Tetragonal ZrTa3Cr8 from first principles

ZrTa3Cr8 was modelled from TaCr2 (Fd-3m) by replacing 25% of the Ta by Nb in an ordered pattern, then replacing Nb by Zr.

How was it computed?
We optimised the atoms and lattice with plane-wave r2SCAN in our DFT code, keeping the symmetry. For comparison we relaxed it with PBEsol (our DFT code), the machine-learned potential PET-OMat-S and r2SCAN-L (VASP).

Computing times, on virtual CPUs of a shared AMD EPYC server
Method | k-points | One run
r2SCAN (our DFT code) | 7×7×5 | 87 s on 1 CPU
PBEsol (our DFT code) | 7×7×5 | 58 s on 1 CPU
r2SCAN (our DFT code, second run) | 7×7×5 | 71 s on 1 CPU
r2SCAN-L (VASP) | 7×7×5 | not given
PET-OMat-S | n/a | under 1 s on 1 CPU
One run is the wall time to compute the 12-atom cell from scratch, at fixed geometry with those k-points, plus any analysis of its bands, orbitals and charges, which differs between methods.

The properties listed below are for a state with no moment on Cr. r2SCAN-L is an orbital-free form of r2SCAN, which takes the density's Laplacian in place of the kinetic energy density. The density of states is a broadened average over interpolated bands, and can be 20% or more from the value at the Fermi level itself.

Where are the atoms?
Tetragonal, P-4m2 (No. 115), with a = 4.910 Å, c = 6.946 Å
Cr 4k (0.249, 1/2, 0.378), 4j (0, 0.248, 0.128)
Zr 1b (1/2, 1/2, 0)
Ta 1d (0, 0, 1/2), 2g (1/2, 0, 0.253)

What does the calculation predict?
Formation energy (eV/atom): r2SCAN gives 0.089, PBEsol gives −0.097, PET-OMat-S gives −0.109, r2SCAN-L gives −0.046
Volume per atom (Å³): r2SCAN gives 13.96, PBEsol gives 13.71, PET-OMat-S gives 14.14, r2SCAN-L gives 13.93
Bulk modulus (GPa): PBEsol gives 244, PET-OMat-S gives 227
Density of states within 0.4 eV of E_F (states/eV per atom): r2SCAN gives 0.81, PBEsol gives 0.92, r2SCAN-L gives 0.91
Shear modulus (GPa): PBEsol gives 83, PET-OMat-S gives 77
Debye temperature from elasticity (K): PBEsol gives 391, PET-OMat-S gives 378

It has no band gap in r2SCAN, and the states at the Fermi level are mainly Cr d.

What is known of its stability?
At 0 K, r2SCAN finds no imaginary vibration at the zone centre. In r2SCAN it is unstable against its elements.